Relaxed structures: Cs2AgBiI6

In Cs2AgBiI6, every Bi atom was replaced by Y or Sb. Each began in the structure of Cs2AgBiI6, and the atoms and the lattice relaxed within its symmetry.

Cs2AgBiI6 (P4/mmm), unstable to distortion according to a learned potential, relaxed in PBEsol (VASP):
{"group": "P4/mmm", "cell": {"a": 5.991, "c": 12.09}, "sites": [["Ag", "1a", 0, 0, 0], ["Bi", "1b", 0, 0, 0.5], ["Cs", "2h", 0.5, 0.5, 0.2093], ["I", "2e", 0, 0.5, 0.5], ["I", "2f", 0, 0.5, 0], ["I", "2g", 0, 0, 0.2477]]}

Cs2AgYI6 (P4/mmm), unstable to distortion according to a learned potential, relaxed in PBEsol (VASP):
{"group": "P4/mmm", "cell": {"a": 5.928, "c": 12.207}, "sites": [["Ag", "1a", 0, 0, 0], ["Cs", "2h", 0.5, 0.5, 0.2009], ["I", "2e", 0, 0.5, 0.5], ["I", "2f", 0, 0.5, 0], ["I", "2g", 0, 0, 0.2589], ["Y", "1b", 0, 0, 0.5]]}

Cs2AgSbI6 (P4/mmm), unstable to distortion according to a learned potential, relaxed in r2SCAN (VASP):
{"group": "P4/mmm", "cell": {"a": 5.979, "c": 12.331}, "sites": [["Ag", "1a", 0, 0, 0], ["Cs", "2h", 0.5, 0.5, 0.2184], ["I", "2e", 0, 0.5, 0.5], ["I", "2f", 0, 0.5, 0], ["I", "2g", 0, 0, 0.2563], ["Sb", "1b", 0, 0, 0.5]]}

Cs2AgSbI6 (P4/mmm), unstable to distortion according to a learned potential, relaxed in PBEsol (VASP):
{"group": "P4/mmm", "cell": {"a": 5.898, "c": 12.003}, "sites": [["Ag", "1a", 0, 0, 0], ["Cs", "2h", 0.5, 0.5, 0.2176], ["I", "2e", 0, 0.5, 0.5], ["I", "2f", 0, 0.5, 0], ["I", "2g", 0, 0, 0.2511], ["Sb", "1b", 0, 0, 0.5]]}
